Relaxed structures: RbLaRu2O6

One point defect at a time was put into RbLaRu2O6: O vacancy (site 1 of 3); O vacancy (site 3 of 3). The perfect cell has 30 atoms. Its lattice was held, and the atoms relaxed.

A neutral O vacancy (site 1 of 3) in RbLaRu2O6 (P4/mmm), 30-atom cell, spin-polarized, relaxed in PBE (VASP):
{"group": "Cmmm", "cell": {"a": 5.708, "b": 17.123, "c": 7.736}, "sites": [["La", "2b", 0, 0.5, 0], ["La", "4i", 0, 0.1746, 0], ["O", "2d", 0, 0, 0.5], ["O", "4i", 0, 0.3264, 0], ["O", "4j", 0, 0.3372, 0.5], ["O", "8m", 0.25, 0.25, 0.2234], ["O", "16r", 0.2455, 0.0814, 0.2037], ["Rb", "2c", 0, 0.5, 0.5], ["Rb", "4j", 0, 0.1665, 0.5], ["Ru", "4k", 0, 0, 0.2482], ["Ru", "8n", 0, 0.3355, 0.2539]]}

A neutral O vacancy (site 3 of 3) in RbLaRu2O6 (P4/mmm), 30-atom cell, spin-polarized, relaxed in PBE (VASP):
{"group": "Cmmm", "cell": {"a": 5.708, "b": 17.123, "c": 7.736}, "sites": [["La", "2b", 0, 0.5, 0], ["La", "4i", 0, 0.1639, 0], ["O", "2a", 0, 0, 0], ["O", "4i", 0, 0.349, 0], ["O", "4j", 0, 0.3273, 0.5], ["O", "8m", 0.25, 0.25, 0.2026], ["O", "16r", 0.2462, 0.0818, 0.2368], ["Rb", "2c", 0, 0.5, 0.5], ["Rb", "4j", 0, 0.1676, 0.5], ["Ru", "4k", 0, 0, 0.2612], ["Ru", "8n", 0, 0.3337, 0.2541]]}
